Relaxed structures: GaBO3

In GaBO3, one B atom in 8 was replaced by Be or Si. All runs used one cell of 40 atoms, in which the atoms and the lattice relaxed.

Be substituting for B in GaBO3 (R-3c), 1 in 8, spin-polarized, relaxed in r2SCAN:
{"group": "R32", "cell": {"a": 9.193, "c": 14.155}, "sites": [["B", "3b", 0, 0, 0.5], ["B", "9d", 0, 0.4973, 0], ["B", "9e", 0, 0.5012, 0.5], ["Be", "3a", 0, 0, 0], ["Ga", "6c", 0, 0, 0.2491], ["Ga", "18f", 0.0015, 0.5037, 0.2507], ["O", "9d", 0, 0.3475, 0], ["O", "9d", 0, 0.8349, 0], ["O", "9e", 0, 0.15, 0.5], ["O", "9e", 0, 0.6511, 0.5], ["O", "18f", 0.0179, 0.1832, 0.8348], ["O", "18f", 0.0206, 0.8378, 0.3329]]}

Be substituting for B in GaBO3 (R-3c), 1 in 8, spin-polarized, relaxed in PBEsol:
{"group": "R32", "cell": {"a": 9.219, "c": 14.13}, "sites": [["B", "3b", 0, 0, 0.5], ["B", "9d", 0, 0.4973, 0], ["B", "9e", 0, 0.5013, 0.5], ["Be", "3a", 0, 0, 0], ["Ga", "6c", 0, 0, 0.2492], ["Ga", "18f", 0.0011, 0.5036, 0.2509], ["O", "9d", 0, 0.3475, 0], ["O", "9d", 0, 0.8348, 0], ["O", "9e", 0, 0.1501, 0.5], ["O", "9e", 0, 0.6512, 0.5], ["O", "18f", 0.0178, 0.1832, 0.8346], ["O", "18f", 0.0206, 0.8379, 0.3328]]}

Si substituting for B in GaBO3 (R-3c), 1 in 8, relaxed in r2SCAN:
{"group": "R3", "cell": {"a": 9.214, "c": 14.461}, "sites": [["B", "3a", 0, 0, 0.7553], ["B", "9b", 0.1659, 0.8306, 0.0753], ["B", "9b", 0.1689, 0.3401, 0.584], ["Ga", "3a", 0, 0, 0.0009], ["Ga", "3a", 0, 0, 0.5193], ["Ga", "9b", 0.1688, 0.8263, 0.8357], ["Ga", "9b", 0.1732, 0.8246, 0.3332], ["O", "9b", 0.0015, 0.1507, 0.7531], ["O", "9b", 0.0032, 0.3528, 0.2422], ["O", "9b", 0.0106, 0.8435, 0.2521], ["O", "9b", 0.0179, 0.1881, 0.0805], ["O", "9b", 0.0193, 0.6825, 0.0872], ["O", "9b", 0.0239, 0.8353, 0.592], ["O", "9b", 0.1679, 0.681, 0.585], ["O", "9b", 0.1757, 0.4897, 0.0582], ["Si", "3a", 0, 0, 0.3038]]}
